Relaxed structures: Cd2SeTe

Films of Cd2SeTe with (11-20) faces were cut to different thicknesses. Each has the bulk's composition, and bare surfaces. Indices refer to the conventional cell of the ordered crystal (P3m1). The in-plane lattice was held at the bulk's, and all atoms relaxed.

The (11-20) surface of Cd2SeTe (P3m1), 4.4 Å film, relaxed in PBEsol (VASP):
8
Lattice="7.2792 0 0 0 7.7033 0 0 0 15.2236" pbc="T T F"
Te 4.675 1.234 6.121
Se 1.051 6.468 6.42
Cd 7.187 0.948 7.225
Cd 3.465 6.757 7.307
Cd 3.465 2.905 7.917
Cd 7.187 4.8 7.999
Se 1.051 2.616 8.804
Te 4.675 5.086 9.102

The (11-20) surface of Cd2SeTe (P3m1), 6.7 Å film, relaxed in PBEsol (VASP):
12
Lattice="7.2792 0 0 0 7.7033 0 0 0 17.4472" pbc="T T F"
Te 4.592 1.497 6.22
Se 0.95 6.297 6.44
Cd 3.412 6.843 6.938
Cd 7.139 0.856 7.016
Cd 3.711 2.43 8.724
Se 1.009 2.529 8.724
Te 4.675 5.116 8.724
Cd 0.276 5.16 8.724
Cd 7.139 0.856 10.431
Cd 3.412 6.843 10.509
Se 0.95 6.297 11.007
Te 4.592 1.497 11.227

The (11-20) surface of Cd2SeTe (P3m1), 8.9 Å film, relaxed in PBEsol (VASP):
16
Lattice="7.2792 0 0 0 7.7033 0 0 0 19.6707" pbc="T T F"
Te 4.59 1.425 6.103
Se 0.936 6.355 6.49
Cd 7.072 0.874 7.135
Cd 3.387 6.87 7.072
Cd 3.651 2.491 8.496
Cd 0.212 5.13 8.676
Se 0.99 2.552 8.76
Te 4.639 5.116 8.812
Te 4.639 1.264 10.859
Se 0.99 6.404 10.911
Cd 0.212 1.279 10.995
Cd 3.651 6.343 11.175
Cd 7.072 4.725 12.536
Cd 3.387 3.018 12.599
Se 0.936 2.504 13.181
Te 4.59 5.277 13.567
